Relaxed structures: Ni3Si

The amount of Sb in strained Ni3Si was varied, by putting it in place of one Si atom in cells of 32 and 16 atoms. In each cell the atoms and the lattice normal to the strained plane relaxed.

Ni3Si (P4/mmm), under +2% of biaxial strain in the (001) plane, relaxed in MS2 (GPAW):
{"group": "P4/mmm", "cell": {"a": 3.53, "c": 3.385}, "sites": [["Ni", "1c", 0.5, 0.5, 0], ["Ni", "2e", 0, 0.5, 0.5], ["Si", "1a", 0, 0, 0]]}

Sb substituting for Si in Ni3Si (P4/mmm), under +2% of biaxial strain in the (001) plane, 12.5% Sb, relaxed in PBEsol (VASP):
{"group": "I4/mmm", "cell": {"a": 7.06, "c": 13.796}, "sites": [["Ni", "8f", 0.25, 0.25, 0.25], ["Ni", "8h", 0.2429, 0.2429, 0.5], ["Ni", "16n", 0, 0.2479, 0.3739], ["Ni", "16n", 0, 0.2584, 0.1285], ["Sb", "2a", 0, 0, 0], ["Si", "2b", 0, 0, 0.5], ["Si", "4c", 0, 0.5, 0], ["Si", "4d", 0, 0.5, 0.25], ["Si", "4e", 0, 0, 0.2501]]}

Sb substituting for Si in Ni3Si (P4/mmm), under +2% of biaxial strain in the (001) plane, 25% Sb, relaxed in PBEsol (VASP):
{"group": "I4/mmm", "cell": {"a": 7.06, "c": 7.013}, "sites": [["Ni", "8h", 0.2445, 0.2445, 0.5], ["Ni", "16n", 0, 0.2559, 0.2561], ["Sb", "2a", 0, 0, 0], ["Si", "2b", 0, 0, 0.5], ["Si", "4c", 0, 0.5, 0]]}

Sb substituting for Si in Ni3Si (P4/mmm), under +2% of biaxial strain in the (001) plane, 25% Sb, relaxed in MS2 (GPAW):
{"group": "I4/mmm", "cell": {"a": 7.06, "c": 6.995}, "sites": [["Ni", "8h", 0.2449, 0.2449, 0.5], ["Ni", "16n", 0, 0.2557, 0.2558], ["Sb", "2a", 0, 0, 0], ["Si", "2b", 0, 0, 0.5], ["Si", "4c", 0, 0.5, 0]]}
